InAl4NAs4 (Imm2)

This crystal was built from GaAl4PAs4 (Imm2; itself made from AlAs by substitution) by replacing P by N, then replacing Ga by In.

How was it computed?
VASP relaxed the cell in r2SCAN, with PBE PAW potentials (N, Al, As, In_d), a 520 eV cutoff, Gaussian smearing of 0.1 eV. That geometry also served for the hybrid HSE06 (VASP). A copy was also relaxed with PBEsol (VASP).

Computing times, on virtual CPUs of a shared AMD EPYC server
Method | k-points | One run
r2SCAN (VASP) | 8×8×8 | 5.3 min on 16 CPUs
PBEsol (VASP) | 8×8×8 | 4.6 min on 2 CPUs
mBEEF (VASP) | 8×8×8 | 8.1 min on 4 CPUs
HSE06 (VASP) | 5×5×5 | 39 min on 16 CPUs
One run is the wall time to compute the 10-atom cell from scratch, at fixed geometry with those k-points, plus any analysis of its bands, orbitals and charges, which differs between methods.

Where are the atoms?
The crystal is orthorhombic (Imm2). Its primitive cell in JSON:
{"lattice_angstrom": [[-3.9343, 0.0, 0.0], [0.0, 0.0, -5.4757], [1.9672, -9.7015, -2.7379]], "species": ["Al", "Al", "Al", "Al", "N", "In", "As", "As", "As", "As"], "fractional": [[0.2029, 0.7801, 0.4058], [0.7971, 0.1859, 0.5942], [0.4179, 0.5607, 0.8358], [0.5821, 0.3965, 0.1642], [0.5, 0.2959, 0.0], [0.0, 0.0702, 0.0], [0.6914, 0.0501, 0.3828], [0.3086, 0.433, 0.6172], [0.9021, 0.8367, 0.8042], [0.0979, 0.6409, 0.1958]]}

What is known of its stability?
At 0 K, the machine-learned potential SevenNet-0 finds no imaginary vibration in a supercell of 80 atoms.

What does the calculation predict?
Property | r2SCAN | HSE06 | PBEsol
Band gap (eV) | 0.66 | 1.01 | 0.20
Formation energy (eV/atom) | −0.599 | n/a | −0.423
Volume per atom (Å³) | 20.90 | n/a | 20.88
Harmonic-mean electron mass (m_e) | 0.133 | n/a | n/a
Harmonic-mean hole mass (m_e) | 0.37 | n/a | n/a

In r2SCAN the gap is indirect; the valence edge is mainly As p.